Tetragonal Ni11CdO16 from first principles

The starting structure is that of Mn11ZnO16 (C222), with Mn replaced by Ni, and Zn replaced by Cd.

Method
VASP relaxed the atoms and the lattice in PBE+U, with PBE PAW potentials (O, Ni_pv, Cd), a 520 eV cutoff, Gaussian smearing of 0.05 eV, U = 6.2 eV on Ni d and 4×4×3 k-points along the computed cell's own vectors. r2SCAN was run once at that geometry, with no U, from the same starting spins. The spins are collinear and spin–orbit coupling is left out, so no moment has an orbital part. An atom's moment is the part within a sphere round it, so the atoms' moments needn't add up to the cell's. In a test, such moments on V to Ni lay typically 0.2 to 0.4 μB from measured ordered moments. In a test, a search of spin orders like the one below ended with antiparallel spins for three in four known antiferromagnets, and with parallel ones for seven in eight ferromagnets.

Computing times, on virtual CPUs of a shared Intel Xeon server
Method | k-points | Work | Runs | Total CPU time
PBE+U (VASP) | 4×4×3 | 1 cell of 28 atoms, relaxed | 26 | 61 h
r2SCAN (VASP) | 4×4×3 | 1 cell of 28 atoms, fixed geometry | 1 | 1.8 h
A total includes any relaxation, mostly from another method's geometry, and further runs for band edges, spin states, other properties or references, whose cells and meshes can differ.

In a metal, r2SCAN tends to overstate moments. The PBE+U formation energy is against the pure elements, each relaxed by the same method but with no U on Ni. It includes the fitted corrections of Wang et al. (2021) that the Materials Project uses: −0.687 eV for each O and −2.541 eV for each Ni. In a test on known compounds, such values lay typically 0.05 eV per atom from measured enthalpies, and over 0.18 in one case of ten. It doesn't show whether the crystal is stable against other compounds.

Structure
The crystal is tetragonal, P-4m2 (No. 115), with a = 5.877 Å, c = 8.464 Å. These and the sites are of the conventional cell, and the computed one has 28 atoms.

Element | Site | Position | Spin moment in PBE+U (μB) | Spin moment in r2SCAN (μB)
O | 4k | 0.2396, 1/2, 0.3760 | −0.21 | −0.11
O | 4k | 1/2, 0.2621, 0.1173 | −0.23 | −0.15
O | 4j | 0, 0.2879, 0.1536 | −0.19 | −0.02
O | 4j | 0.2368, 0, 0.3811 | −0.24 | −0.15
Ni | 4j | 0, 0.2542, 0.3823 | 1.52 | 1.14
Ni | 4k | 0.2544, 1/2, 0.1323 | 1.51 | 1.16
Ni | 2g | 1/2, 0, 0.2504 | −2.01 | −1.77
Ni | 1c | 1/2, 1/2, 1/2 | −2.02 | −1.78
Cd | 1a | 0, 0, 0 | 0.00 | 0.02

Results
Net spin moment of the 28-atom cell: PBE+U gives 2.00 μB, r2SCAN gives 2.00 μB
Formation energy: PBE+U gives −1.040 eV/atom
Volume: PBE+U gives 10.44 Å³ per atom

In PBE+U the state given has antiparallel spins that don't cancel, and no gap or one of under 0.1 eV. Its spins started with sizes of 3 μB on Ni. The crystal was first relaxed from a start with parallel spins, and two other patterns of signs were then tried at that geometry. The lower lay 129 meV per atom of Ni below the first state, so it was relaxed in its turn and is the one given. The first had parallel spins, with a net moment of 20.00 μB for this cell. An order that wasn't tried may lie lower. The relaxation kept the symmetry of the atoms and their starting spins. Any distortions of under 0.02 Å were then averaged out. The crystal started in the space group C222 and ended in P-4m2. That change may belong to this one state at 0 K, and need not be seen in a sample.